Relaxed structures: Mg2YPd3

One point defect at a time was put into Mg2YPd3: Y vacancy; O interstitial. The perfect cell has 24 atoms. Its lattice was held, and the atoms relaxed.

Mg2YPd3 (P4/mmm), relaxed in PBEsol:
{"group": "P4/mmm", "cell": {"a": 3.308, "c": 9.53}, "sites": [["Mg", "2g", 0, 0, 0.3449], ["Pd", "1d", 0.5, 0.5, 0.5], ["Pd", "2h", 0.5, 0.5, 0.1863], ["Y", "1a", 0, 0, 0]]}

Mg2YPd3 (P4/mmm), relaxed in r2SCAN+D3(BJ):
{"group": "P4/mmm", "cell": {"a": 3.299, "c": 9.553}, "sites": [["Mg", "2g", 0, 0, 0.3456], ["Pd", "1d", 0.5, 0.5, 0.5], ["Pd", "2h", 0.5, 0.5, 0.1888], ["Y", "1a", 0, 0, 0]]}

A neutral Y vacancy in Mg2YPd3 (P4/mmm), 24-atom cell, relaxed in r2SCAN:
{"group": "I4/mmm", "cell": {"a": 6.656, "c": 19.208}, "sites": [["Mg", "4e", 0, 0, 0.1655], ["Mg", "4e", 0, 0, 0.3277], ["Mg", "8g", 0, 0.5, 0.1722], ["Pd", "8f", 0.25, 0.25, 0.25], ["Pd", "16m", 0.2462, 0.2462, 0.4067], ["Y", "2b", 0, 0, 0.5], ["Y", "4c", 0, 0.5, 0]]}

A neutral Y vacancy in Mg2YPd3 (P4/mmm), 24-atom cell, relaxed in PBEsol:
{"group": "I4/mmm", "cell": {"a": 6.616, "c": 19.06}, "sites": [["Mg", "4e", 0, 0, 0.1656], ["Mg", "4e", 0, 0, 0.3283], ["Mg", "8g", 0, 0.5, 0.1718], ["Pd", "8f", 0.25, 0.25, 0.25], ["Pd", "16m", 0.2472, 0.2472, 0.4079], ["Y", "2b", 0, 0, 0.5], ["Y", "4c", 0, 0.5, 0]]}

A neutral Y vacancy in Mg2YPd3 (P4/mmm), 24-atom cell, relaxed in r2SCAN+D3(BJ):
{"group": "I4/mmm", "cell": {"a": 6.599, "c": 19.107}, "sites": [["Mg", "4e", 0, 0, 0.1669], ["Mg", "4e", 0, 0, 0.3287], ["Mg", "8g", 0, 0.5, 0.1721], ["Pd", "8f", 0.25, 0.25, 0.25], ["Pd", "16m", 0.2491, 0.2491, 0.4071], ["Y", "2b", 0, 0, 0.5], ["Y", "4c", 0, 0.5, 0]]}

A neutral O interstitial in Mg2YPd3 (P4/mmm), 24-atom cell, relaxed in r2SCAN:
{"group": "I4/mmm", "cell": {"a": 6.656, "c": 19.208}, "sites": [["Mg", "16m", 0.244, 0.244, 0.1731], ["O", "2b", 0, 0, 0.5], ["Pd", "4d", 0, 0.5, 0.25], ["Pd", "4e", 0, 0, 0.0884], ["Pd", "4e", 0, 0, 0.2468], ["Pd", "4e", 0, 0, 0.3864], ["Pd", "8g", 0, 0.5, 0.0951], ["Y", "8h", 0.2447, 0.2447, 0.5]]}

A neutral O interstitial in Mg2YPd3 (P4/mmm), 24-atom cell, relaxed in PBEsol:
{"group": "I4/mmm", "cell": {"a": 6.616, "c": 19.06}, "sites": [["Mg", "16m", 0.244, 0.244, 0.1728], ["O", "2b", 0, 0, 0.5], ["Pd", "4d", 0, 0.5, 0.25], ["Pd", "4e", 0, 0, 0.0876], ["Pd", "4e", 0, 0, 0.2471], ["Pd", "4e", 0, 0, 0.3872], ["Pd", "8g", 0, 0.5, 0.0943], ["Y", "8h", 0.2446, 0.2446, 0.5]]}

A neutral O interstitial in Mg2YPd3 (P4/mmm), 24-atom cell, relaxed in r2SCAN+D3(BJ):
{"group": "I4/mmm", "cell": {"a": 6.599, "c": 19.107}, "sites": [["Mg", "16m", 0.2443, 0.2443, 0.1732], ["O", "2b", 0, 0, 0.5], ["Pd", "4d", 0, 0.5, 0.25], ["Pd", "4e", 0, 0, 0.0892], ["Pd", "4e", 0, 0, 0.2468], ["Pd", "4e", 0, 0, 0.3866], ["Pd", "8g", 0, 0.5, 0.0954], ["Y", "8h", 0.2452, 0.2452, 0.5]]}
